Computed properties of Zr2CoNi3Si4 (C222)

Zr2CoNi3Si4 was derived from Hf2CoNi3Si4 (C222; itself made from HfNi2Si2 by substitution) by replacing Hf by Zr.

Method
VASP relaxed the cell in r2SCAN, with PBE PAW potentials (Si, Co, Ni, Zr_sv), a 450 eV cutoff, Gaussian smearing of 0.1 eV. A copy was also relaxed with PBEsol (VASP) and the machine-learned potential SevenNet-l3i5.

Computing times, on virtual CPUs of a shared Intel Xeon server
Method | k-points | One run
r2SCAN (VASP) | 7×7×6 | 9.7 min on 16 CPUs
PBEsol (VASP) | 7×7×6 | 2.3 min on 12 CPUs
r2SCAN+rVV10 (VASP) | 7×7×6 | 11 min on 16 CPUs
SevenNet-l3i5 | n/a | under 1 s on 1 CPU
One run is the wall time to compute the 10-atom cell from scratch, at fixed geometry with those k-points, plus any analysis of its bands, orbitals and charges, which differs between methods.

r2SCAN tends to overstate a metal's moments. The density of states is a broadened average over interpolated bands, and can be 20% or more from the value at the Fermi level itself. The spins were started parallel, and another order may lie lower. The k-mesh alone can make changes of about 3% in the density of states, so its trend here is hardly resolved.

Structure
The crystal is orthorhombic, C222 (No. 21), with a = 5.306 Å, b = 9.619 Å, c = 5.311 Å. Its sites are Si 8l (0.251, 0.129, 0.250); Co 2b (0, 1/2, 0); Ni 2c (0, 1/2, 1/2), 2d (0, 0, 1/2), 2a (0, 0, 0); Zr 4k (1/4, 3/4, 0.247).

Properties
Formation energy (eV/atom): r2SCAN gives −0.833, PBEsol gives −0.890, SevenNet-l3i5 gives −0.829
Spin moment per atom (μB): r2SCAN gives 0.14, PBEsol gives 0.09
Volume per atom (Å³): r2SCAN gives 13.55, PBEsol gives 13.36, SevenNet-l3i5 gives 13.76
Bulk modulus (GPa): SevenNet-l3i5 gives 185
Density of states within 0.4 eV of E_F (states/eV per atom): r2SCAN gives 0.46, PBEsol gives 0.60

It has no band gap in r2SCAN, and the states at the Fermi level are mainly Ni d and Zr d.

Stability
At 0 K, SevenNet-l3i5 finds no imaginary vibration in a supercell of 80 atoms.